Relaxed structures: TiNbWN3

One point defect at a time was put into TiNbWN3: N vacancy; Ti vacancy. The perfect cell has 36 atoms. Its lattice was held, and the atoms relaxed.

A neutral N vacancy in TiNbWN3 (P-6), 36-atom cell, relaxed in r2SCAN:
35
Lattice="-2.5 4.3302 -5.6301 5 0 -5.6301 -2.5 -4.3302 -5.6301" pbc="T T T"
Nb 0.005 -0.001 -15.478
Nb 0.004 -0.002 -12.666
N 1.644 -2.854 -11.261
N -0.842 -1.484 -11.252
N -3.301 0.003 -11.258
N 1.709 0.009 -11.261
N -0.856 1.478 -11.257
N 1.656 2.85 -11.261
Ti -2.52 -1.436 -9.888
Nb -0.008 0.01 -9.855
W -2.497 1.444 -9.855
Ti 0 2.884 -9.852
W 0.007 -2.902 -9.842
Ti 2.495 -1.443 -9.847
W 2.501 1.441 -9.848
N 1.636 -2.861 -8.443
N -3.286 -0.002 -8.445
N 1.698 0.006 -8.443
N -0.864 1.471 -8.447
N 1.654 2.847 -8.444
W 0.007 -2.901 -7.05
Ti -2.513 -1.437 -7.006
Ti 2.49 -1.443 -7.037
Nb -0.007 0.008 -7.037
W -2.497 1.443 -7.038
W 2.502 1.441 -7.037
Ti -0.001 2.883 -7.043
N -0.84 -1.483 -5.637
N 1.706 0.005 -5.632
N -0.865 1.478 -5.632
Nb 0.007 0.006 -4.225
N -0.842 -1.479 -2.814
N 1.708 0.009 -2.817
N -0.85 1.484 -2.815
Nb 0.007 0.008 -1.409

A neutral N vacancy in TiNbWN3 (P-6), 36-atom cell, relaxed in PBEsol:
35
Lattice="-2.4861 4.3061 -5.6013 4.9722 0 -5.6013 -2.4861 -4.3061 -5.6013" pbc="T T T"
Nb 0.004 0 -15.399
Nb 0.003 -0.002 -12.601
N 1.636 -2.838 -11.204
N -0.837 -1.475 -11.192
N -3.283 0.002 -11.2
N 1.697 0.006 -11.203
N -0.85 1.469 -11.199
N 1.646 2.835 -11.204
W 0.007 -2.885 -9.794
Ti -2.501 -1.427 -9.834
Ti 2.482 -1.435 -9.798
Nb -0.009 0.008 -9.805
W -2.483 1.436 -9.804
W 2.487 1.433 -9.797
Ti -0.001 2.868 -9.801
N 1.629 -2.842 -8.4
N -3.27 -0.001 -8.402
N 1.688 0.003 -8.4
N -0.859 1.463 -8.403
N 1.644 2.833 -8.401
W 0.007 -2.884 -7.012
Ti -2.495 -1.428 -6.975
Ti 2.478 -1.435 -7.001
Nb -0.008 0.006 -7.001
W -2.484 1.436 -7.002
W 2.488 1.433 -7.001
Ti -0.001 2.867 -7.006
N -0.835 -1.475 -5.611
N 1.695 0.004 -5.604
N -0.858 1.469 -5.603
Nb 0.006 0.006 -4.204
N -0.838 -1.47 -2.8
N 1.697 0.009 -2.803
N -0.844 1.475 -2.801
Nb 0.007 0.008 -1.401

A neutral Ti vacancy in TiNbWN3 (P-6), 36-atom cell, relaxed in r2SCAN:
{"group": "R3", "cell": {"a": 8.66, "c": 16.89}, "sites": [["N", "9b", 0.2092, 0.7761, 0.1688], ["N", "9b", 0.2098, 0.7765, 0.9975], ["N", "9b", 0.2173, 0.7719, 0.3329], ["N", "9b", 0.2185, 0.7728, 0.4994], ["N", "9b", 0.2193, 0.7754, 0.8331], ["N", "9b", 0.2201, 0.7754, 0.6682], ["Nb", "9b", 0.0013, 0.3341, 0.9167], ["Nb", "9b", 0.0073, 0.3388, 0.0834], ["Ti", "3a", 0, 0, 0.085], ["Ti", "3a", 0, 0, 0.2595], ["Ti", "3a", 0, 0, 0.5733], ["Ti", "3a", 0, 0, 0.7483], ["Ti", "3a", 0, 0, 0.9167], ["W", "9b", 0.0007, 0.6688, 0.9166], ["W", "9b", 0.0008, 0.6686, 0.0834]]}

A neutral Ti vacancy in TiNbWN3 (P-6), 36-atom cell, relaxed in PBEsol:
{"group": "R3", "cell": {"a": 8.612, "c": 16.804}, "sites": [["N", "9b", 0.2095, 0.7764, 0.5021], ["N", "9b", 0.2101, 0.7767, 0.331], ["N", "9b", 0.2178, 0.7719, 0.6662], ["N", "9b", 0.2189, 0.7728, 0.8328], ["N", "9b", 0.2196, 0.7753, 0.1666], ["N", "9b", 0.2204, 0.7754, 0.0015], ["Nb", "9b", 0.0013, 0.334, 0.25], ["Nb", "9b", 0.0071, 0.3387, 0.4167], ["Ti", "3a", 0, 0, 0.0818], ["Ti", "3a", 0, 0, 0.2501], ["Ti", "3a", 0, 0, 0.4182], ["Ti", "3a", 0, 0, 0.5921], ["Ti", "3a", 0, 0, 0.9072], ["W", "9b", 0.0007, 0.6688, 0.25], ["W", "9b", 0.0008, 0.6658, 0.0834]]}
